Relaxed structures: Ce2CuRuSi2

Biaxial strain was applied to Ce2CuRuSi2 in the (001) plane. Positive strain is tensile. The atoms and the rest of the lattice relaxed, so that the only stress is the imposed one.

Ce2CuRuSi2 (P-4m2), -1.5% biaxial strain in the (001) plane, spin-polarized, relaxed in PBEsol (GPAW):
{"group": "P-4m2", "cell": {"a": 3.996, "c": 6.837}, "sites": [["Ce", "2g", 0, 0.5, 0.3445], ["Cu", "1b", 0.5, 0.5, 0], ["Ru", "1a", 0, 0, 0], ["Si", "2g", 0, 0.5, 0.7987]]}

Ce2CuRuSi2 (P-4m2), -0.75% biaxial strain in the (001) plane, spin-polarized, relaxed in PBEsol (GPAW):
{"group": "P-4m2", "cell": {"a": 4.026, "c": 6.786}, "sites": [["Ce", "2g", 0, 0.5, 0.3421], ["Cu", "1b", 0.5, 0.5, 0], ["Ru", "1a", 0, 0, 0], ["Si", "2g", 0, 0.5, 0.7992]]}

Ce2CuRuSi2 (P-4m2), +0.75% biaxial strain in the (001) plane, spin-polarized, relaxed in PBEsol (GPAW):
{"group": "P-4m2", "cell": {"a": 4.087, "c": 6.691}, "sites": [["Ce", "2g", 0, 0.5, 0.3374], ["Cu", "1b", 0.5, 0.5, 0], ["Ru", "1a", 0, 0, 0], ["Si", "2g", 0, 0.5, 0.8003]]}

Ce2CuRuSi2 (P-4m2), +1.5% biaxial strain in the (001) plane, spin-polarized, relaxed in PBEsol (GPAW):
{"group": "P-4m2", "cell": {"a": 4.117, "c": 6.648}, "sites": [["Ce", "2g", 0, 0.5, 0.3351], ["Cu", "1b", 0.5, 0.5, 0], ["Ru", "1a", 0, 0, 0], ["Si", "2g", 0, 0.5, 0.801]]}

Ce2CuRuSi2 (P-4m2), +1.5% biaxial strain in the (001) plane, other dimensions held, spin-polarized, relaxed in PBEsol (GPAW):
{"group": "P-4m2", "cell": {"a": 4.117, "c": 6.737}, "sites": [["Ce", "2g", 0, 0.5, 0.3337], ["Cu", "1b", 0.5, 0.5, 0], ["Ru", "1a", 0, 0, 0], ["Si", "2g", 0, 0.5, 0.8025]]}
